Relaxed structures: Zn5Se4Te

Films of Zn5Se4Te with (100) faces were cut to different thicknesses. Each has the bulk's composition, and bare surfaces. Indices refer to the conventional cell of the ordered crystal (I-4m2). On the cubic axes of the simpler crystal in which Se and Te aren't told apart, (100) is of the type {110}. The in-plane lattice was held at the bulk's, and all atoms relaxed.

Zn5Se4Te (I-4m2), relaxed in PBE (Quantum ESPRESSO):
{"group": "I-4m2", "cell": {"a": 4.123, "c": 28.995}, "sites": [["Se", "4f", 0, 0.5, 0.1452], ["Se", "4f", 0, 0.5, 0.5484], ["Te", "2d", 0, 0.5, 0.75], ["Zn", "2a", 0, 0, 0], ["Zn", "4e", 0, 0, 0.1937], ["Zn", "4e", 0, 0, 0.4033]]}

The (100) surface of Zn5Se4Te (I-4m2), 4.1 Å film, relaxed in PBE (Quantum ESPRESSO):
20
Lattice="4.1231 0 0 0 28.9947 0 0 0 15.0636" pbc="T T F"
Te 0 21.513 6.021
Se 0 4.16 6.292
Se 0 9.879 6.369
Se 0 15.791 6.415
Se 0 27.316 6.443
Zn 2.062 3.154 7.137
Zn 2.062 20.399 7.132
Zn 2.062 14.765 7.224
Zn 2.062 8.93 7.285
Zn 2.062 26.315 7.286
Zn 0 0.268 7.84
Zn 0 11.818 7.777
Zn 0 23.427 7.779
Zn 0 5.902 7.931
Zn 0 17.651 7.927
Se 2.062 1.294 8.649
Se 2.062 12.819 8.621
Se 2.062 24.376 8.695
Se 2.062 18.658 8.772
Te 2.062 7.016 9.042

The (100) surface of Zn5Se4Te (I-4m2), 6.2 Å film, relaxed in PBE (Quantum ESPRESSO):
30
Lattice="4.1231 0 0 0 28.9947 0 0 0 17.1271" pbc="T T F"
Te 0 21.758 6.202
Se 0 4.173 6.392
Se 0 10.291 6.374
Se 0 15.92 6.386
Se 0 27.505 6.388
Zn 2.062 3.019 6.948
Zn 2.062 9.113 6.886
Zn 2.062 14.768 6.944
Zn 2.062 20.404 6.938
Zn 2.062 26.353 6.951
Se 2.062 1.183 8.564
Zn 0 5.391 8.564
Te 2.062 7.084 8.564
Zn 0 11.474 8.564
Se 2.062 12.935 8.564
Zn 0 17.128 8.564
Se 2.062 18.592 8.564
Zn 0 23.039 8.564
Se 2.062 24.514 8.564
Zn 0 28.718 8.564
Zn 2.062 3.019 10.179
Zn 2.062 9.113 10.241
Zn 2.062 14.768 10.183
Zn 2.062 20.404 10.189
Zn 2.062 26.353 10.176
Se 0 4.173 10.735
Se 0 15.92 10.741
Se 0 27.505 10.739
Se 0 10.291 10.753
Te 0 21.758 10.925

The (100) surface of Zn5Se4Te (I-4m2), 8.3 Å film, relaxed in PBE (Quantum ESPRESSO):
40
Lattice="4.1231 0 0 0 28.9947 0 0 0 19.1907" pbc="T T F"
Te 0 21.723 6.213
Se 0 4.134 6.279
Se 0 10.344 6.276
Se 0 15.92 6.41
Se 0 27.503 6.376
Zn 2.062 9.196 6.856
Zn 2.062 3.057 6.983
Zn 2.062 14.811 7.074
Zn 2.062 20.454 7.12
Zn 2.062 26.417 7.076
Zn 0 5.51 8.306
Zn 0 11.536 8.424
Zn 0 23.16 8.434
Zn 0 28.842 8.431
Te 2.062 7.159 8.491
Zn 0 17.22 8.49
Se 2.062 1.268 8.617
Se 2.062 12.955 8.639
Se 2.062 18.645 8.728
Se 2.062 24.59 8.674
Se 0 4.148 10.463
Se 0 10.093 10.517
Se 0 15.766 10.573
Se 0 27.452 10.552
Zn 2.062 2.723 10.701
Te 0 21.656 10.7
Zn 2.062 8.662 10.757
Zn 2.062 14.345 10.759
Zn 2.062 26.033 10.767
Zn 2.062 20.007 10.884
Zn 0 0.314 12.116
Zn 0 5.957 12.071
Zn 0 11.92 12.114
Zn 0 17.555 12.208
Zn 0 23.693 12.334
Se 2.062 1.422 12.78
Se 2.062 13.006 12.814
Se 2.062 18.631 12.911
Se 2.062 24.841 12.915
Te 2.062 7.226 12.978
